Relaxed structures: Ru3IrNiAl5

In Ru3IrNiAl5, one Ni atom in 4 was replaced by Fe or Au. All runs used one cell of 40 atoms, in which the atoms and the lattice relaxed.

Ru3IrNiAl5 (P4mm), relaxed in PBEsol:
{"group": "P4mm", "cell": {"a": 2.973, "c": 14.638}, "sites": [["Al", "1a", 0, 0, 0.1933], ["Al", "1a", 0, 0, 0.4027], ["Al", "1a", 0, 0, 0.6043], ["Al", "1a", 0, 0, 0.8032], ["Al", "1a", 0, 0, 0.9964], ["Ir", "1b", 0.5, 0.5, 0.2978], ["Ni", "1b", 0.5, 0.5, 0.9002], ["Ru", "1b", 0.5, 0.5, 0.0927], ["Ru", "1b", 0.5, 0.5, 0.5024], ["Ru", "1b", 0.5, 0.5, 0.7069]]}

Fe substituting for Ni in Ru3IrNiAl5 (P4mm), 1 in 4, spin-polarized, relaxed in PBEsol:
{"group": "I4mm", "cell": {"a": 5.943, "c": 29.309}, "sites": [["Al", "8c", 0.2495, 0.2495, 0.752], ["Al", "8c", 0.2496, 0.2496, 0.9479], ["Al", "8c", 0.2497, 0.2497, 0.8483], ["Al", "8c", 0.2497, 0.2497, 0.1533], ["Al", "8c", 0.2498, 0.2498, 0.5486], ["Fe", "2a", 0, 0, 0.3], ["Ir", "2a", 0, 0, 0.101], ["Ir", "2a", 0, 0, 0.6011], ["Ir", "4b", 0, 0.5, 0.101], ["Ni", "2a", 0, 0, 0.7999], ["Ni", "4b", 0, 0.5, 0.2999], ["Ru", "2a", 0, 0, 0.2041], ["Ru", "2a", 0, 0, 0.3962], ["Ru", "2a", 0, 0, 0.4986], ["Ru", "2a", 0, 0, 0.7038], ["Ru", "2a", 0, 0, 0.8962], ["Ru", "2a", 0, 0, 0.9989], ["Ru", "4b", 0, 0.5, 0.2033], ["Ru", "4b", 0, 0.5, 0.3969], ["Ru", "4b", 0, 0.5, 0.4988]]}

Fe substituting for Ni in Ru3IrNiAl5 (P4mm), 1 in 4, spin-polarized, relaxed in r2SCAN (doubtful):
{"group": "I4mm", "cell": {"a": 5.981, "c": 29.204}, "sites": [["Al", "8c", 0.2432, 0.2432, 0.849], ["Al", "8c", 0.2441, 0.2441, 0.7513], ["Al", "8c", 0.2481, 0.2481, 0.4477], ["Al", "8c", 0.2488, 0.2488, 0.1534], ["Al", "8c", 0.2498, 0.2498, 0.5486], ["Fe", "2a", 0, 0, 0.3004], ["Ir", "2a", 0, 0, 0.1015], ["Ir", "2a", 0, 0, 0.601], ["Ir", "4b", 0, 0.5, 0.1012], ["Ni", "2a", 0, 0, 0.7999], ["Ni", "4b", 0, 0.5, 0.2998], ["Ru", "2a", 0, 0, 0.2067], ["Ru", "2a", 0, 0, 0.3929], ["Ru", "2a", 0, 0, 0.4985], ["Ru", "2a", 0, 0, 0.7028], ["Ru", "2a", 0, 0, 0.8977], ["Ru", "2a", 0, 0, 0.9988], ["Ru", "4b", 0, 0.5, 0.2035], ["Ru", "4b", 0, 0.5, 0.3966], ["Ru", "4b", 0, 0.5, 0.4988]]}

Au substituting for Ni in Ru3IrNiAl5 (P4mm), 1 in 4, relaxed in PBEsol:
{"group": "I4mm", "cell": {"a": 5.977, "c": 29.368}, "sites": [["Al", "8c", 0.2419, 0.2419, 0.8508], ["Al", "8c", 0.242, 0.242, 0.7495], ["Al", "8c", 0.2478, 0.2478, 0.4487], ["Al", "8c", 0.2485, 0.2485, 0.1525], ["Al", "8c", 0.25, 0.25, 0.0485], ["Au", "2a", 0, 0, 0.2999], ["Ir", "2a", 0, 0, 0.1007], ["Ir", "2a", 0, 0, 0.6007], ["Ir", "4b", 0, 0.5, 0.1008], ["Ni", "2a", 0, 0, 0.7999], ["Ni", "4b", 0, 0.5, 0.2999], ["Ru", "2a", 0, 0, 0.2033], ["Ru", "2a", 0, 0, 0.3967], ["Ru", "2a", 0, 0, 0.4993], ["Ru", "2a", 0, 0, 0.7012], ["Ru", "2a", 0, 0, 0.8993], ["Ru", "2a", 0, 0, 0.9989], ["Ru", "4b", 0, 0.5, 0.2028], ["Ru", "4b", 0, 0.5, 0.3973], ["Ru", "4b", 0, 0.5, 0.4992]]}

Au substituting for Ni in Ru3IrNiAl5 (P4mm), 1 in 4, relaxed in r2SCAN:
{"group": "I4mm", "cell": {"a": 5.989, "c": 29.416}, "sites": [["Al", "8c", 0.2419, 0.2419, 0.8509], ["Al", "8c", 0.242, 0.242, 0.7494], ["Al", "8c", 0.2479, 0.2479, 0.4487], ["Al", "8c", 0.2485, 0.2485, 0.1525], ["Al", "8c", 0.25, 0.25, 0.0485], ["Au", "2a", 0, 0, 0.2999], ["Ir", "2a", 0, 0, 0.1008], ["Ir", "2a", 0, 0, 0.6008], ["Ir", "4b", 0, 0.5, 0.1008], ["Ni", "2a", 0, 0, 0.7999], ["Ni", "4b", 0, 0.5, 0.2998], ["Ru", "2a", 0, 0, 0.2032], ["Ru", "2a", 0, 0, 0.3967], ["Ru", "2a", 0, 0, 0.4993], ["Ru", "2a", 0, 0, 0.7013], ["Ru", "2a", 0, 0, 0.8991], ["Ru", "2a", 0, 0, 0.999], ["Ru", "4b", 0, 0.5, 0.2029], ["Ru", "4b", 0, 0.5, 0.3972], ["Ru", "4b", 0, 0.5, 0.4992]]}
